Relaxed structures from a DFT study of interstitial Ti in CdSe (P63mc)

They can include metastable forms and reference structures, such as a clean host or a free molecule. Learned potentials proposed many of the starting structures, and made any amorphous part.

A periodic cell (Cd48Se48Ti, charge +4), relaxed in r2SCAN+rVV10:
97
Lattice="0 0 14.0861 12.9489 7.476 0 0 14.9521 0" pbc="T T T"
Ti 0.159 15.021 1.373
Se 11.12 21.367 2.425
Se 0.038 2.262 2.479
Se 1.993 13.84 2.484
Se 2.197 6.204 2.593
Se 6.477 6.277 2.586
Se 0 9.915 2.596
Se 4.266 9.95 2.587
Se 8.59 9.983 2.591
Se 6.473 13.746 2.597
Se 10.759 13.665 2.588
Se 8.675 17.418 2.591
Se 4.367 17.471 2.619
Cd 4.356 5.007 3.546
Cd 2.147 8.678 3.539
Cd 6.438 8.753 3.528
Cd 8.596 12.461 3.523
Cd 10.802 16.147 3.528
Cd 6.513 16.216 3.544
Cd 8.358 4.825 3.6
Cd 0.007 5.245 3.584
Cd 10.635 8.814 3.642
Cd 0.001 12.271 3.645
Cd 4.556 12.318 3.59
Cd 2.351 1.356 3.708
Se 6.475 8.71 6.142
Se 8.619 12.42 6.137
Se 10.782 16.196 6.142
Se 4.302 4.936 6.161
Se 8.654 4.999 6.159
Se 2.122 8.723 6.151
Se 10.793 8.718 6.212
Se 12.941 12.415 6.154
Se 4.282 12.464 6.16
Se 6.43 16.206 6.159
Se 12.947 19.933 6.215
Se 2.125 16.165 6.258
Cd 2.166 6.232 6.994
Cd 6.442 6.219 7.005
Cd 4.309 9.933 6.99
Cd 6.489 13.706 6.985
Cd 10.76 13.702 6.98
Cd 8.61 17.424 6.992
Cd 10.795 6.231 7.097
Cd 8.599 9.957 7.079
Cd 12.933 9.966 7.132
Cd 2.152 13.67 7.141
Cd 4.303 17.43 7.126
Cd 12.922 17.412 7.082
Se 2.153 6.244 9.627
Se 6.423 6.201 9.637
Se 4.308 9.923 9.623
Se 6.494 13.713 9.62
Se 10.739 13.723 9.616
Se 8.585 17.403 9.628
Se 8.62 9.94 9.713
Se 12.917 17.461 9.719
Se 10.766 21.164 9.737
Se 4.223 2.445 9.767
Se 12.909 9.975 9.773
Se 2.16 13.674 9.782
Cd 4.39 12.404 10.421
Cd 12.912 12.537 10.418
Cd 8.564 19.878 10.434
Cd 4.271 4.974 10.515
Cd 2.142 8.721 10.503
Cd 6.447 8.678 10.506
Cd 8.618 12.451 10.505
Cd 6.435 16.181 10.522
Cd 10.747 16.193 10.511
Cd 2.073 1.205 10.625
Cd 10.751 8.698 10.583
Cd 12.923 19.93 10.593
Se 8.441 4.873 13.104
Se 4.554 12.314 13.091
Se 12.944 12.719 13.087
Se 4.211 4.89 13.169
Se 6.505 8.632 13.156
Se 2.128 8.8 13.155
Se 8.694 12.402 13.154
Se 6.341 16.151 13.174
Se 10.731 16.271 13.161
Se 10.86 8.66 13.299
Se 12.931 20.052 13.319
Se 1.891 16.041 13.437
Cd 12.829 10.325 13.816
Cd 2.428 13.425 13.805
Cd 10.519 6.089 13.857
Cd 6.338 6.163 14.033
Cd 2.21 6.338 14.039
Cd 4.364 9.849 14.032
Cd 8.612 9.925 14.038
Cd 6.602 13.693 14.046
Cd 10.728 13.803 14.035
Cd 8.507 17.36 14.04
Cd 12.9 17.459 14.045
Cd 4.193 2.42 14.082

A periodic cell (Cd48Se48Ti, charge +2, atomic moments summing to 1.7 μB), relaxed in r2SCAN+rVV10:
97
Lattice="0 0 14.0861 12.9489 7.476 0 0 14.9521 0" pbc="T T T"
Ti 12.919 7.475 0.898
Se 10.908 6.298 2.528
Se 12.939 9.834 2.517
Se 2.028 13.793 2.536
Se 4.341 2.519 2.607
Se 2.147 6.196 2.624
Se 6.492 6.261 2.613
Se 4.27 9.993 2.615
Se 8.598 9.982 2.607
Se 6.431 13.727 2.618
Se 10.777 13.666 2.621
Se 8.66 17.447 2.614
Se 12.942 17.425 2.608
Cd 8.65 4.996 3.442
Cd 4.338 5.004 3.512
Cd 2.142 8.694 3.505
Cd 6.435 8.755 3.506
Cd 12.936 12.412 3.474
Cd 4.261 12.489 3.472
Cd 8.585 12.469 3.505
Cd 6.487 16.217 3.512
Cd 10.8 16.161 3.507
Cd 2.243 1.32 3.581
Cd 10.697 8.775 3.578
Cd 0.002 12.365 3.594
Se 4.31 4.968 6.141
Se 8.648 4.998 6.084
Se 2.133 8.729 6.135
Se 6.476 8.734 6.137
Se 8.615 12.441 6.136
Se 12.936 12.429 6.109
Se 4.276 12.477 6.107
Se 6.445 16.212 6.141
Se 10.798 16.205 6.137
Se 2.139 1.252 6.188
Se 10.787 8.72 6.185
Se 12.943 19.946 6.197
Cd 2.149 6.229 6.972
Cd 6.473 6.23 6.968
Cd 4.304 9.968 6.976
Cd 6.462 13.71 6.973
Cd 10.774 13.704 6.97
Cd 8.625 17.45 6.963
Cd 4.306 2.497 7.071
Cd 10.767 6.225 7.053
Cd 8.618 9.969 7.061
Cd 12.936 9.974 7.074
Cd 2.156 13.715 7.07
Cd 12.942 17.438 7.061
Se 6.435 6.227 9.614
Se 2.16 6.259 9.617
Se 4.32 9.943 9.62
Se 6.491 13.709 9.618
Se 10.753 13.736 9.615
Se 8.602 17.414 9.611
Se 4.258 2.471 9.721
Se 10.769 6.226 9.706
Se 8.653 9.948 9.712
Se 12.93 9.978 9.725
Se 2.15 13.715 9.72
Se 12.937 17.48 9.71
Cd 4.345 12.437 10.414
Cd 12.928 12.522 10.412
Cd 8.576 19.902 10.42
Cd 4.289 4.989 10.511
Cd 2.155 8.736 10.516
Cd 6.469 8.703 10.513
Cd 8.629 12.46 10.518
Cd 6.45 16.187 10.513
Cd 10.767 16.212 10.515
Cd 2.11 1.239 10.618
Cd 10.795 8.704 10.595
Cd 12.934 19.962 10.575
Se 8.392 4.863 13.082
Se 4.525 12.344 13.079
Se 12.931 12.748 13.075
Se 4.213 4.942 13.165
Se 6.53 8.677 13.165
Se 2.149 8.817 13.168
Se 8.696 12.421 13.169
Se 6.369 16.158 13.166
Se 10.766 16.299 13.166
Se 1.96 1.165 13.333
Se 10.923 8.645 13.303
Se 12.943 20.099 13.282
Cd 10.459 20.977 13.947
Cd 12.894 10.388 13.954
Cd 2.471 13.504 13.971
Cd 4.219 2.457 14.065
Cd 6.333 6.213 14.071
Cd 2.186 6.349 14.084
Cd 4.377 9.89 14.071
Cd 8.674 9.932 14.063
Cd 6.579 13.699 14.076
Cd 10.725 13.831 14.08
Cd 8.532 17.357 14.072
Cd 12.935 17.517 14.064

A periodic cell (Cd48Se48Ti, charge +3, atomic moments summing to 0.9 μB), relaxed in r2SCAN+rVV10:
97
Lattice="0 0 14.0861 12.9489 7.476 0 0 14.9521 0" pbc="T T T"
Ti 0.161 14.857 1.144
Se 2.027 13.785 2.443
Se 10.976 6.36 2.499
Se 12.932 9.745 2.505
Se 2.208 6.174 2.6
Se 6.546 6.249 2.593
Se 0.016 9.933 2.612
Se 4.268 9.943 2.596
Se 8.599 9.993 2.596
Se 10.811 13.645 2.593
Se 6.471 13.765 2.595
Se 8.708 17.436 2.6
Se 4.362 17.454 2.611
Cd 0.038 4.99 3.48
Cd 4.406 4.993 3.507
Cd 2.14 8.654 3.534
Cd 6.453 8.742 3.491
Cd 4.489 12.361 3.537
Cd 8.606 12.48 3.49
Cd 10.83 16.128 3.514
Cd 6.532 16.252 3.526
Cd 8.65 19.906 3.485
Cd 2.266 1.335 3.597
Cd 10.659 8.797 3.635
Cd 12.928 19.806 3.602
Se 0.021 4.927 6.104
Se 4.341 4.956 6.135
Se 6.506 8.727 6.121
Se 8.647 12.436 6.12
Se 4.302 12.474 6.134
Se 6.468 16.215 6.148
Se 10.831 16.2 6.14
Se 8.696 19.951 6.106
Se 2.146 8.725 6.154
Se 10.8 8.718 6.221
Se 0.022 12.475 6.187
Se 2.162 16.18 6.184
Cd 2.178 6.217 6.967
Cd 6.497 6.227 6.959
Cd 4.334 9.946 6.969
Cd 6.507 13.71 6.969
Cd 10.808 13.693 6.959
Cd 8.654 17.436 6.966
Cd 0.013 2.482 7.083
Cd 0.009 9.974 7.079
Cd 8.63 9.974 7.075
Cd 2.172 13.705 7.097
Cd 4.321 17.441 7.077
Cd 10.81 21.181 7.088
Se 2.186 6.249 9.608
Se 6.466 6.224 9.601
Se 4.335 9.926 9.609
Se 6.526 13.72 9.608
Se 10.797 13.724 9.601
Se 8.634 17.416 9.607
Se 0.008 2.488 9.73
Se 0.006 10.028 9.726
Se 8.661 9.957 9.717
Se 4.273 17.416 9.724
Se 10.801 21.182 9.735
Se 2.191 13.696 9.751
Cd 0.017 5.033 10.416
Cd 4.412 12.412 10.4
Cd 8.6 19.902 10.415
Cd 4.323 4.989 10.496
Cd 2.166 8.723 10.5
Cd 6.482 8.698 10.506
Cd 8.664 12.475 10.507
Cd 6.481 16.199 10.501
Cd 10.796 16.198 10.497
Cd 2.132 1.23 10.627
Cd 10.804 8.72 10.595
Cd 0.012 12.502 10.623
Se 4.244 4.942 13.148
Se 0.022 5.223 13.073
Se 4.602 12.301 13.061
Se 10.794 16.293 13.149
Se 8.435 19.801 13.071
Se 6.565 8.661 13.156
Se 2.153 8.818 13.152
Se 8.738 12.42 13.156
Se 6.392 16.159 13.153
Se 10.942 8.638 13.307
Se 1.989 1.151 13.377
Se 0.004 12.663 13.38
Cd 2.526 13.505 13.767
Cd 10.447 6.085 13.942
Cd 6.374 6.192 14.045
Cd 4.396 9.847 14.045
Cd 8.697 9.935 14.049
Cd 12.903 10.34 13.954
Cd 6.626 13.701 14.045
Cd 10.782 13.822 14.045
Cd 4.26 2.471 14.066
Cd 2.209 6.345 14.051
Cd 8.559 17.348 14.054
Cd 12.943 17.512 14.067

A periodic cell (Cd24Se24Ti, charge +4), relaxed in r2SCAN+rVV10:
49
Lattice="8.6326 0 -7.0431 -4.3163 7.476 -7.0431 4.3163 7.476 7.0431" pbc="T T T"
Cd 2.091 8.652 -10.561
Se 4.218 4.949 -7.941
Se 2.076 8.685 -7.945
Se 6.462 8.776 -7.891
Cd 6.454 6.205 -7.517
Cd 4.215 9.868 -7.12
Cd -2.195 6.229 -7.011
Cd 2.122 6.226 -6.978
Cd 0.007 9.903 -6.967
Cd 6.455 13.721 -6.991
Cd 8.538 2.44 -6.94
Se 4.247 2.345 -4.483
Se 4.227 10.017 -4.488
Se -2.18 6.212 -4.363
Se 2.084 6.244 -4.354
Se 6.436 6.158 -4.353
Se -0.01 9.987 -4.376
Se 8.717 9.956 -4.377
Se 6.411 13.662 -4.398
Se 8.588 2.395 -4.316
Cd 6.453 8.879 -3.934
Cd 4.086 4.793 -3.715
Cd 8.826 4.872 -3.73
Cd 8.597 12.467 -3.568
Cd -0.056 4.921 -3.545
Cd -2.128 8.689 -3.521
Cd 2.135 8.735 -3.543
Cd -0.117 12.369 -3.364
Cd 2.118 1.348 -3.295
Cd 4.431 12.367 -3.339
Ti 6.423 6.198 -1.939
Se 6.412 8.454 -1.025
Se 0.02 4.888 -0.874
Se 4.528 5.084 -0.948
Se 8.35 5.106 -0.949
Se 2.147 8.69 -0.924
Se 10.754 8.665 -0.887
Se -0.08 12.438 -0.762
Se 2.12 1.302 -0.708
Se 4.309 12.411 -0.745
Cd 2.084 6.256 -0.054
Cd 8.685 9.974 -0.063
Cd 0.038 9.946 0.03
Cd 4.174 9.959 0.064
Cd 6.564 6.511 0.861
Se 2.236 6.232 2.57
Se 4.34 9.908 2.653
Se 6.47 6.203 3.283
Cd 2.207 8.681 3.541

A periodic cell (Cd48Se48Ti, charge +2, atomic moments summing to 1.7 μB), relaxed in r2SCAN+rVV10:
97
Lattice="0 0 14.0861 12.9489 7.476 0 0 14.9521 0" pbc="T T T"
Cd 0.002 2.485 0.024
Cd 2.162 6.218 0.024
Cd 4.332 9.967 0.026
Cd 10.787 13.698 0.036
Cd 8.641 17.433 0.021
Cd 12.945 17.441 0.03
Se 6.492 6.223 2.574
Se 10.768 6.241 2.571
Se 8.619 9.93 2.569
Se 2.166 13.716 2.571
Se 6.439 13.704 2.569
Se 4.32 17.413 2.573
Se 2.154 6.219 2.678
Se 4.29 9.948 2.674
Se 12.942 9.995 2.674
Se 10.777 13.694 2.688
Se 8.665 17.415 2.671
Se 12.939 17.439 2.682
Cd 4.351 4.951 3.388
Cd 8.572 12.419 3.379
Cd 12.941 19.978 3.383
Cd 2.14 8.707 3.544
Cd 6.474 8.7 3.474
Cd 10.777 8.714 3.472
Cd 4.3 12.462 3.475
Cd 2.16 16.192 3.466
Cd 6.469 16.183 3.466
Cd 8.633 19.93 3.465
Cd 12.943 12.473 3.565
Cd 10.804 16.177 3.581
Se 4.513 4.85 6.045
Se 8.386 12.317 6.037
Se 12.929 20.171 6.043
Se 2.152 1.312 6.118
Se 6.392 8.668 6.123
Se 10.778 8.794 6.122
Se 4.23 12.415 6.125
Se 6.535 16.152 6.119
Se 8.691 19.892 6.117
Se 2.022 8.637 6.253
Se 12.936 12.601 6.276
Se 10.908 16.106 6.29
Cd 2.469 6.045 6.926
Cd 10.457 13.496 6.869
Cd 12.947 17.797 6.909
Cd 6.572 6.203 7.019
Cd 10.732 6.324 7.024
Cd 4.255 9.932 7.018
Cd 8.552 9.865 7.025
Cd 12.943 10.014 7.017
Cd 6.348 13.691 7.025
Cd 2.179 13.796 7.023
Cd 4.372 17.344 7.02
Cd 8.669 17.415 7.027
Ti 12.942 14.945 8.006
Se 10.913 13.767 9.54
Se 0.009 2.451 9.649
Se 2.048 6.306 9.589
Se 6.447 6.254 9.649
Se 0.018 9.822 9.577
Se 4.357 9.98 9.646
Se 4.283 2.497 9.651
Se 8.684 9.976 9.652
Se 2.17 13.659 9.652
Se 6.51 13.735 9.652
Se 8.612 17.459 9.655
Se 10.78 21.134 9.652
Cd 4.3 4.99 10.51
Cd 8.587 4.992 10.549
Cd 6.516 8.749 10.54
Cd 10.813 8.671 10.543
Cd 0 12.431 10.507
Cd 4.364 12.466 10.539
Cd 8.652 12.467 10.515
Cd 2.154 16.148 10.546
Cd 6.451 16.23 10.548
Cd 0.003 4.879 10.612
Cd 2.261 8.78 10.642
Cd 10.717 16.24 10.607
Se 4.291 4.993 13.145
Se 0 12.419 13.143
Se 8.662 12.468 13.148
Se 2.141 1.245 13.177
Se 2.162 8.718 13.249
Se 6.464 8.726 13.171
Se 10.813 8.719 13.174
Se 4.32 12.435 13.17
Se 12.945 12.459 13.225
Se 6.492 16.205 13.178
Se 10.798 16.183 13.22
Se 8.629 19.908 13.179
Cd 6.477 6.226 14.014
Cd 8.64 9.956 14.008
Cd 2.161 13.696 14.01
Cd 6.474 13.702 14.008
Cd 4.316 17.436 14.013
Cd 10.791 21.172 14.011

A periodic cell (Cd48Se48Ti, charge +3, atomic moments summing to 0.9 μB), relaxed in r2SCAN+rVV10:
97
Lattice="0 0 14.0861 12.9489 7.476 0 0 14.9521 0" pbc="T T T"
Cd 2.177 6.247 0.039
Cd 10.799 6.253 0.021
Cd 0.039 9.981 0.048
Cd 2.186 13.707 0.037
Cd 6.495 13.717 0.035
Cd 4.354 9.978 0.067
Se 0.031 2.516 2.549
Se 6.505 6.193 2.561
Se 8.703 10 2.563
Se 10.808 13.686 2.565
Se 4.367 17.471 2.561
Se 8.649 17.452 2.555
Se 2.174 6.299 2.687
Se 0.029 9.986 2.695
Se 4.369 9.962 2.722
Se 2.18 13.708 2.687
Se 6.445 13.693 2.682
Se 10.825 21.196 2.665
Cd 2.199 1.302 3.37
Cd 6.596 8.678 3.355
Cd 10.78 16.172 3.372
Cd 0.015 4.985 3.454
Cd 4.336 4.991 3.453
Cd 10.84 8.76 3.462
Cd 0.012 12.48 3.544
Cd 8.651 12.477 3.461
Cd 6.506 16.218 3.451
Cd 8.653 19.924 3.46
Cd 2.18 8.772 3.582
Cd 4.304 12.45 3.579
Se 2.207 1.482 6.029
Se 6.786 8.565 6.014
Se 10.62 16.071 6.029
Se 0.011 5.081 6.107
Se 4.31 5.09 6.106
Se 10.918 8.701 6.111
Se 8.56 12.438 6.113
Se 6.424 16.17 6.106
Se 8.733 19.882 6.11
Se 2.173 8.94 6.345
Se 0.15 12.395 6.251
Se 4.166 12.371 6.34
Cd 4.704 9.774 6.699
Cd 2.118 14.071 6.906
Cd 12.617 17.332 6.91
Cd 0.026 2.611 6.997
Cd 4.385 2.62 7.007
Cd 6.559 6.112 6.991
Cd 2.152 6.311 7.025
Cd 8.804 9.977 6.997
Cd 10.728 13.62 7.017
Cd 6.431 13.705 7.031
Cd 8.56 17.41 6.999
Cd 10.861 21.167 6.998
Ti 2.359 11.111 8.191
Se 4.216 10.043 9.48
Se 0.214 10.102 9.543
Se 2.163 13.478 9.537
Se 0.044 2.428 9.629
Se 6.439 6.21 9.629
Se 10.784 6.258 9.629
Se 8.647 10.033 9.631
Se 10.883 13.705 9.646
Se 4.395 17.398 9.638
Se 8.736 17.475 9.631
Se 2.188 6.196 9.653
Se 6.538 13.725 9.656
Cd 0.055 4.909 10.548
Cd 8.629 5.023 10.518
Cd 10.777 8.745 10.513
Cd 2.225 16.217 10.517
Cd 6.599 16.216 10.547
Cd 10.832 16.175 10.536
Cd 4.311 4.921 10.578
Cd 2.168 8.596 10.649
Cd 6.681 8.616 10.593
Cd 8.709 12.519 10.57
Cd 4.44 12.55 10.641
Cd 12.847 20.014 10.673
Se 10.824 8.712 13.144
Se 2.202 16.152 13.138
Se 8.68 19.953 13.148
Se 0.055 4.992 13.174
Se 4.314 4.998 13.196
Se 2.201 8.749 13.237
Se 6.483 8.744 13.184
Se 4.337 12.451 13.231
Se 8.641 12.488 13.189
Se 6.521 16.183 13.173
Se 10.874 16.22 13.153
Se 0.021 12.469 13.262
Cd 0.038 2.486 13.989
Cd 6.509 6.21 14.006
Cd 8.693 9.984 14.007
Cd 10.83 13.702 14.007
Cd 4.358 17.442 14.003
Cd 8.676 17.455 13.996

A periodic cell (Cd48Se48Ti, charge +3, atomic moments summing to 0.9 μB), relaxed in r2SCAN+rVV10:
97
Lattice="0 0 14.0861 12.9489 7.476 0 0 14.9521 0" pbc="T T T"
Cd 4.345 10 0.009
Cd 8.601 10.005 0.002
Cd 6.481 6.305 0.073
Cd 4.206 17.329 0.095
Cd 8.762 17.338 0.118
Se 0.014 2.446 2.621
Se 2.186 6.185 2.591
Se 4.338 9.935 2.631
Se 8.602 9.938 2.626
Se 2.147 13.704 2.61
Se 6.464 13.728 2.588
Se 10.786 13.705 2.616
Se 12.919 17.404 2.614
Se 10.739 21.137 2.592
Se 6.465 6.182 2.669
Se 4.314 17.433 2.686
Se 8.624 17.427 2.706
Cd 2.151 8.708 3.442
Cd 10.782 8.703 3.446
Cd 4.304 12.441 3.447
Cd 8.625 12.441 3.446
Cd 12.935 12.426 3.441
Cd 12.943 19.91 3.434
Cd 4.304 4.964 3.583
Cd 6.472 8.682 3.558
Cd 2.155 16.168 3.563
Cd 6.464 16.175 3.565
Cd 10.787 16.169 3.571
Cd 8.622 19.912 3.589
Se 2.136 8.738 6.086
Se 10.791 8.732 6.09
Se 0.024 12.435 6.082
Se 4.289 12.415 6.092
Se 8.629 12.42 6.089
Se 12.904 12.428 6.085
Se 4.291 4.974 6.238
Se 6.467 8.642 6.209
Se 2.19 16.196 6.211
Se 6.462 16.178 6.218
Se 10.738 16.194 6.218
Se 8.629 19.924 6.237
Cd 2.071 6.256 6.888
Cd 6.456 13.633 6.896
Cd 10.851 21.196 6.883
Cd 4.303 9.94 6.983
Cd 8.629 9.947 6.977
Cd 12.939 9.953 6.985
Cd 2.16 13.676 6.99
Cd 10.767 13.667 6.981
Cd 12.936 17.435 6.983
Cd 6.463 6.175 7.116
Cd 4.332 17.438 7.094
Cd 8.595 17.439 7.093
Se 1.89 6.366 9.549
Se 11.028 21.313 9.544
Se 0.085 2.522 9.636
Se 4.313 9.844 9.634
Se 8.628 9.855 9.631
Se 6.468 13.428 9.554
Se 2.248 13.735 9.64
Se 10.688 13.737 9.633
Se 12.847 17.488 9.634
Se 4.493 17.519 9.844
Se 8.426 17.533 9.837
Se 6.477 6.011 9.871
Cd 3.951 5.162 10.314
Cd 9.001 20.103 10.399
Cd 2.062 8.822 10.534
Cd 10.864 8.812 10.535
Cd 4.276 12.314 10.536
Cd 8.662 12.322 10.539
Cd 0.122 12.475 10.534
Cd 12.802 12.459 10.532
Cd 6.471 15.768 10.481
Cd 2.216 16.213 10.548
Cd 10.709 16.219 10.533
Cd 6.476 8.644 10.557
Ti 6.419 3.778 11.641
Se 4.474 4.837 13.005
Se 8.46 19.776 13.043
Se 6.488 16.375 13.1
Se 0.016 4.902 13.164
Se 2.215 8.7 13.166
Se 6.472 8.72 13.185
Se 10.723 8.696 13.165
Se 4.292 12.479 13.168
Se 8.634 12.489 13.169
Se 2.12 16.147 13.174
Se 10.823 16.144 13.163
Se 12.895 19.868 13.164
Cd 2.071 6.246 14.063
Cd 0.03 9.895 14.075
Cd 12.904 9.883 14.083
Cd 2.087 13.656 14.068
Cd 6.46 13.671 14.051
Cd 10.835 13.667 14.076
Cd 10.814 21.188 14.06

A periodic cell (Cd24Se24Ti, charge +3, atomic moments summing to 0.9 μB), relaxed in r2SCAN+rVV10:
49
Lattice="8.6326 0 -7.0431 -4.3163 7.476 -7.0431 4.3163 7.476 7.0431" pbc="T T T"
Se 6.181 8.554 -8.087
Se 4.175 4.944 -7.944
Se 2.045 8.688 -7.94
Cd -2.258 6.675 -7.294
Cd 8.233 9.72 -7.201
Cd 4.435 2.477 -7.071
Cd 8.547 2.645 -7.08
Cd 6.359 6.115 -7.07
Cd 2.058 6.239 -6.987
Cd 4.16 9.954 -7.029
Cd 6.5 13.623 -6.986
Se -2.203 6.021 -4.639
Se 8.816 10.038 -4.584
Se 8.562 2.458 -4.465
Se 4.286 2.575 -4.457
Se 6.526 6.217 -4.457
Se 2.185 6.31 -4.359
Se -0.006 9.905 -4.402
Se 4.341 10.012 -4.374
Se 6.363 13.716 -4.359
Cd -2.22 8.733 -3.671
Cd 6.507 8.704 -3.694
Cd 6.397 1.274 -3.533
Cd 8.634 4.927 -3.522
Cd 0.076 5.044 -3.517
Cd 4.352 5.042 -3.525
Cd 10.803 8.58 -3.464
Cd 2.189 8.787 -3.461
Cd 0.005 12.381 -3.478
Cd 4.211 12.487 -3.461
Cd 8.483 12.491 -3.499
Se 2.111 1.581 -1.064
Se 6.729 8.592 -1.059
Se 8.688 4.931 -0.887
Se -0.011 5.124 -0.916
Se 4.292 5.099 -0.889
Se 10.863 8.637 -0.871
Se 2.147 8.965 -0.724
Se 0.124 12.332 -0.747
Se 4.102 12.405 -0.728
Cd 4.692 9.816 -0.214
Cd 4.336 2.62 -0.012
Cd 6.528 6.143 -0.003
Cd 2.158 6.328 0.037
Ti 2.143 11.252 0.948
Se 4.117 10.074 2.436
Se 2.176 6.151 2.665
Se 6.396 6.258 2.651
Cd 6.465 8.779 3.344

A periodic cell (Cd48Se48Ti, charge +3, atomic moments summing to 0.9 μB), relaxed in r2SCAN+rVV10:
97
Lattice="0 0 14.0861 12.9489 7.476 0 0 14.9521 0" pbc="T T T"
Ti 2.154 11.279 0.995
Se 2.135 13.494 2.423
Se 0.175 10.058 2.506
Se 4.119 10.061 2.482
Se 2.143 6.192 2.61
Se 6.407 6.265 2.616
Se 10.74 6.263 2.606
Se 12.903 9.933 2.595
Se 8.585 10.025 2.601
Se 6.491 13.739 2.607
Se 10.824 13.739 2.606
Se 4.332 17.411 2.601
Se 8.655 17.5 2.616
Cd 2.14 1.319 3.475
Cd 4.292 4.946 3.516
Cd 8.575 5.041 3.518
Cd 10.713 8.747 3.516
Cd 6.453 8.755 3.469
Cd 12.938 12.423 3.51
Cd 8.657 12.516 3.511
Cd 6.52 16.221 3.522
Cd 10.791 16.224 3.471
Cd 2.155 8.58 3.631
Cd 4.417 12.517 3.585
Cd 12.806 19.99 3.594
Se 0.013 5.012 6.135
Se 4.279 5.01 6.14
Se 8.636 5.019 6.141
Se 10.774 8.714 6.138
Se 6.425 8.764 6.098
Se 8.605 12.493 6.135
Se 2.146 16.171 6.095
Se 6.469 16.192 6.143
Se 10.816 16.236 6.101
Se 2.153 8.744 6.221
Se 4.292 12.474 6.181
Se 12.946 19.945 6.188
Cd 4.309 2.508 6.961
Cd 6.457 6.249 6.962
Cd 8.621 9.99 6.96
Cd 12.932 9.988 6.957
Cd 10.784 13.723 6.965
Cd 8.625 17.466 6.966
Cd 2.147 6.242 7.092
Cd 10.779 6.245 7.077
Cd 4.314 9.989 7.092
Cd 2.145 13.725 7.084
Cd 6.463 13.721 7.072
Cd 12.934 17.455 7.086
Se 4.33 2.54 9.605
Se 6.478 6.219 9.606
Se 8.659 9.989 9.605
Se 12.917 10.021 9.601
Se 10.763 13.696 9.609
Se 8.592 17.465 9.609
Se 2.149 6.301 9.743
Se 4.32 9.985 9.748
Se 2.144 13.741 9.74
Se 6.423 13.7 9.723
Se 12.931 17.453 9.742
Se 10.82 21.173 9.727
Cd 2.147 1.345 10.399
Cd 6.531 8.704 10.408
Cd 10.72 16.182 10.413
Cd 4.319 5.01 10.509
Cd 8.621 4.987 10.508
Cd 10.795 8.743 10.502
Cd 8.618 12.463 10.507
Cd 12.925 12.491 10.509
Cd 6.455 16.22 10.506
Cd 2.151 8.78 10.621
Cd 0.014 12.458 10.606
Cd 4.277 12.47 10.609
Se 2.142 1.578 13.061
Se 6.716 8.588 13.07
Se 10.523 16.073 13.074
Se 4.3 5.117 13.162
Se 10.879 8.687 13.154
Se 8.528 12.414 13.16
Se 12.934 12.605 13.162
Se 6.37 16.17 13.158
Se 8.695 19.896 13.161
Se 2.149 8.999 13.383
Se 0.154 12.362 13.357
Se 4.124 12.387 13.361
Cd 2.111 14.15 13.844
Cd 4.699 9.804 13.935
Cd 12.555 17.241 13.975
Cd 4.355 2.645 14.059
Cd 6.542 6.142 14.078
Cd 2.148 6.34 14.075
Cd 8.761 9.952 14.059
Cd 12.881 10.135 14.052
Cd 10.681 13.619 14.065
Cd 6.411 13.695 14.067
Cd 8.485 17.438 14.077
Cd 10.822 21.161 14.066

A periodic cell (Cd24Se24Ti, charge +4), relaxed in HSE06:
49
Lattice="8.6326 0 -7.0431 -4.3163 7.476 -7.0431 4.3163 7.476 7.0431" pbc="T T T"
Ti 4.506 7.56 -12.7
Se 4.378 4.918 -7.9
Se 2.039 8.708 -7.922
Se 6.466 8.805 -7.888
Cd 6.415 6.319 -7.061
Cd 4.219 9.899 -7.085
Cd 2.302 6.263 -7.043
Cd -0.123 9.942 -6.978
Cd 8.651 9.992 -6.986
Se 8.691 2.227 -4.554
Se -2.321 6.413 -4.558
Se 6.853 13.9 -4.65
Se 4.418 9.955 -4.469
Se 6.436 6.223 -4.444
Se 2.224 6.339 -4.43
Se 8.682 9.904 -4.364
Se 0.14 10.055 -4.367
Se 4.218 2.517 -4.326
Cd 6.323 1.321 -3.454
Cd 0.307 4.922 -3.5
Cd 4.309 5.018 -3.472
Cd 8.633 5.275 -3.526
Cd 6.509 8.691 -3.489
Cd 2.279 8.786 -3.461
Cd 4.208 12.335 -3.542
Cd 2.097 1.248 -3.404
Cd 10.83 8.705 -3.442
Cd -1.893 8.869 -3.385
Cd 8.664 12.292 -3.427
Cd 0.097 12.513 -3.436
Se 8.482 4.895 -0.954
Se 4.584 12.347 -0.959
Se 0.018 5.253 -0.934
Se 6.508 8.646 -0.865
Se 4.245 4.925 -0.849
Se 2.176 8.807 -0.844
Se 10.838 8.695 -0.748
Se 0.044 12.558 -0.742
Se 1.906 1.124 -0.621
Cd 10.602 6.106 -0.282
Cd 2.457 13.473 -0.258
Cd -0.135 2.848 -0.229
Cd 6.374 6.19 0.026
Cd 2.249 6.346 0.048
Cd 4.388 9.877 0.039
Cd 8.587 9.906 0.081
Se 2.246 6.224 2.692
Se 6.544 6.285 2.682
Se 4.307 9.99 2.694
